Computed properties of HgSn4Se5 (R-3m)

This crystal was modelled from MgSn4Se5 (R-3m) by replacing Mg by Hg.

The geometry is from r2SCAN (VASP, 450 eV cutoff) under symmetry constraints. Values from PBEsol (VASP) and the machine-learned potential PET-OMat-S follow a separate relaxation.

Computing times, on virtual CPUs of a shared Intel Xeon server
Method | k-points | One run
r2SCAN (VASP) | 8×8×8 | 2.6 min on 16 CPUs
PBEsol (VASP) | 8×8×8 | 4.4 min on 2 CPUs
rMS-RPBEl (VASP) | 8×8×8 | 7.2 min on 4 CPUs
SCAN (VASP) | 8×8×8 | 18 min on 2 CPUs
PET-OMat-S | n/a | under 1 s on 1 CPU
One run is the wall time to compute the 10-atom cell from scratch, at fixed geometry with those k-points, plus any analysis of its bands, orbitals and charges, which differs between methods.

A machine-learned potential finds that this structure, once disturbed, distorts and gains at least 14 meV per atom. The density of states is a broadened average over interpolated bands, and can be 20% or more from the value at the Fermi level itself.

data_HgSn4Se5
_symmetry_space_group_name_H-M 'R-3m'
_symmetry_Int_Tables_number 166
_cell_length_a 4.239
_cell_length_b 4.239
_cell_length_c 51.118
_cell_angle_alpha 90
_cell_angle_beta 90
_cell_angle_gamma 120
loop_
_atom_site_label
_atom_site_fract_x
_atom_site_fract_y
_atom_site_fract_z
Hg1 0 0 0
Se1 0 0 0.5
Se2 0 0 0.0989
Se3 0 0 0.3014
Sn1 0 0 0.2008
Sn2 0 0 0.3977

Method | Formation energy (eV/atom) | Volume per atom (Å³) | Density of states at E_F (states/eV per atom)
r2SCAN | −0.349 | 26.51 | 0.09
PBEsol | −0.375 | 25.62 | 0.11
PET-OMat-S | −0.363 | 27.11 | n/a

It has no band gap in r2SCAN.

At 0 K, PET-OMat-S finds it unstable against strain.